Relaxed structures: BaSrNiSbO6

Biaxial strain was applied to BaSrNiSbO6 in the (001) plane. Positive strain is tensile. The atoms and the rest of the lattice relaxed, so that the only stress is the imposed one.

BaSrNiSbO6 (F-43m), -2% biaxial strain in the (001) plane, relaxed in r2SCAN (VASP):
{"group": "I-4m2", "cell": {"a": 5.495, "c": 8.071}, "sites": [["Ba", "2d", 0, 0.5, 0.75], ["Ni", "2a", 0, 0, 0], ["O", "4e", 0, 0, 0.2517], ["O", "8g", 0.2457, 0.2457, 0], ["Sb", "2b", 0, 0, 0.5], ["Sr", "2c", 0, 0.5, 0.25]]}

BaSrNiSbO6 (F-43m), -2% biaxial strain in the (001) plane, relaxed in PBEsol (VASP):
{"group": "I-4m2", "cell": {"a": 5.477, "c": 8.029}, "sites": [["Ba", "2d", 0, 0.5, 0.75], ["Ni", "2a", 0, 0, 0], ["O", "4e", 0, 0, 0.249], ["O", "8g", 0.2445, 0.2445, 0], ["Sb", "2b", 0, 0, 0.5], ["Sr", "2c", 0, 0.5, 0.25]]}

BaSrNiSbO6 (F-43m), -1% biaxial strain in the (001) plane, relaxed in r2SCAN (VASP):
{"group": "I-4m2", "cell": {"a": 5.551, "c": 7.997}, "sites": [["Ba", "2d", 0, 0.5, 0.75], ["Ni", "2a", 0, 0, 0], ["O", "4e", 0, 0, 0.2496], ["O", "8g", 0.2467, 0.2467, 0], ["Sb", "2b", 0, 0, 0.5], ["Sr", "2c", 0, 0.5, 0.25]]}

BaSrNiSbO6 (F-43m), +1% biaxial strain in the (001) plane, relaxed in r2SCAN (VASP):
{"group": "I-4m2", "cell": {"a": 5.664, "c": 7.872}, "sites": [["Ba", "2d", 0, 0.5, 0.75], ["Ni", "2a", 0, 0, 0], ["O", "4e", 0, 0, 0.2465], ["O", "8g", 0.2491, 0.2491, 0], ["Sb", "2b", 0, 0, 0.5], ["Sr", "2c", 0, 0.5, 0.25]]}

BaSrNiSbO6 (F-43m), +1% biaxial strain in the (001) plane, relaxed in PBEsol (VASP):
{"group": "I-4m2", "cell": {"a": 5.645, "c": 7.85}, "sites": [["Ba", "2d", 0, 0.5, 0.75], ["Ni", "2a", 0, 0, 0], ["O", "4e", 0, 0, 0.2452], ["O", "8g", 0.2472, 0.2472, 0], ["Sb", "2b", 0, 0, 0.5], ["Sr", "2c", 0, 0.5, 0.25]]}

BaSrNiSbO6 (F-43m), +2% biaxial strain in the (001) plane, relaxed in r2SCAN (VASP):
{"group": "I-4m2", "cell": {"a": 5.72, "c": 7.82}, "sites": [["Ba", "2d", 0, 0.5, 0.75], ["Ni", "2a", 0, 0, 0], ["O", "4e", 0, 0, 0.2455], ["O", "8g", 0.2497, 0.2497, 0.5], ["Sb", "2b", 0, 0, 0.5], ["Sr", "2c", 0, 0.5, 0.25]]}

BaSrNiSbO6 (F-43m), +2% biaxial strain in the (001) plane, relaxed in PBEsol (VASP):
{"group": "I-4m2", "cell": {"a": 5.701, "c": 7.802}, "sites": [["Ba", "2d", 0, 0.5, 0.75], ["Ni", "2a", 0, 0, 0], ["O", "4e", 0, 0, 0.2444], ["O", "8g", 0.2483, 0.2483, 0], ["Sb", "2b", 0, 0, 0.5], ["Sr", "2c", 0, 0.5, 0.25]]}

BaSrNiSbO6 (F-43m), +2% biaxial strain in the (001) plane, other dimensions held, relaxed in r2SCAN (VASP):
{"group": "I-4m2", "cell": {"a": 5.72, "c": 7.93}, "sites": [["Ba", "2d", 0, 0.5, 0.75], ["Ni", "2a", 0, 0, 0], ["O", "4e", 0, 0, 0.2467], ["O", "8g", 0.25, 0.25, 0], ["Sb", "2b", 0, 0, 0.5], ["Sr", "2c", 0, 0.5, 0.25]]}

BaSrNiSbO6 (F-43m), +2% biaxial strain in the (001) plane, other dimensions held, relaxed in PBEsol (VASP):
{"group": "I-4m2", "cell": {"a": 5.701, "c": 7.904}, "sites": [["Ba", "2d", 0, 0.5, 0.75], ["Ni", "2a", 0, 0, 0], ["O", "4e", 0, 0, 0.2454], ["O", "8g", 0.248, 0.248, 0], ["Sb", "2b", 0, 0, 0.5], ["Sr", "2c", 0, 0.5, 0.25]]}
